Relaxed structures: HfTi2

One point defect at a time was put into HfTi2: Ti vacancy (next to 3 Hf and 9 Ti); Ti vacancy (next to 12 Ti); Ti-on-Hf antisite. The perfect cell has 24 atoms. Its lattice was held, and the atoms relaxed.

HfTi2 (P-3m1), relaxed in PBEsol (Quantum ESPRESSO):
{"group": "P-3m1", "cell": {"a": 3.008, "c": 14.129}, "sites": [["Hf", "2d", "1/3", "2/3", 0.093], ["Ti", "2d", "1/3", "2/3", 0.4207], ["Ti", "2d", "1/3", "2/3", 0.7365]]}

A neutral Ti vacancy (next to 3 Hf and 9 Ti) in HfTi2 (P-3m1), 24-atom cell, relaxed in PBEsol (Quantum ESPRESSO):
{"group": "P3m1", "cell": {"a": 6.015, "c": 14.129}, "sites": [["Hf", "1b", "1/3", "2/3", 0.9148], ["Hf", "1c", "2/3", "1/3", 0.0903], ["Hf", "3d", 0.167, 0.334, 0.1001], ["Hf", "3d", 0.3319, 0.166, 0.9067], ["Ti", "1b", "1/3", "2/3", 0.5724], ["Ti", "1c", "2/3", "1/3", 0.4228], ["Ti", "1c", "2/3", "1/3", 0.7342], ["Ti", "3d", 0.1689, 0.3379, 0.7371], ["Ti", "3d", 0.169, 0.338, 0.4156], ["Ti", "3d", 0.3282, 0.1641, 0.5774], ["Ti", "3d", 0.3555, 0.1777, 0.2638]]}

A neutral Ti vacancy (next to 12 Ti) in HfTi2 (P-3m1), 24-atom cell, relaxed in PBEsol (Quantum ESPRESSO):
{"group": "P3m1", "cell": {"a": 6.015, "c": 14.129}, "sites": [["Hf", "1a", 0, 0, 0.1029], ["Hf", "1c", "2/3", "1/3", 0.9043], ["Hf", "3d", 0.002, 0.501, 0.0938], ["Hf", "3d", 0.1662, 0.3325, 0.9076], ["Ti", "1a", 0, 0, 0.7303], ["Ti", "1c", "2/3", "1/3", 0.2612], ["Ti", "1c", "2/3", "1/3", 0.5807], ["Ti", "3d", 0.0051, 0.5025, 0.7344], ["Ti", "3d", 0.1644, 0.3288, 0.5738], ["Ti", "3d", 0.1658, 0.3316, 0.2696], ["Ti", "3d", 0.5108, 0.0215, 0.4208]]}

A neutral Ti-on-Hf antisite in HfTi2 (P-3m1), 24-atom cell, relaxed in PBEsol (Quantum ESPRESSO):
{"group": "P3m1", "cell": {"a": 6.015, "c": 14.129}, "sites": [["Hf", "1c", "2/3", "1/3", 0.9066], ["Hf", "3d", 0.1659, 0.3318, 0.9099], ["Hf", "3d", 0.501, 0.0021, 0.0929], ["Ti", "1a", 0, 0, 0.0944], ["Ti", "1a", 0, 0, 0.4199], ["Ti", "1a", 0, 0, 0.7383], ["Ti", "1c", "2/3", "1/3", 0.2629], ["Ti", "1c", "2/3", "1/3", 0.579], ["Ti", "3d", 0.001, 0.5005, 0.7369], ["Ti", "3d", 0.0011, 0.5006, 0.4197], ["Ti", "3d", 0.1645, 0.3291, 0.2609], ["Ti", "3d", 0.1667, 0.3334, 0.5794]]}
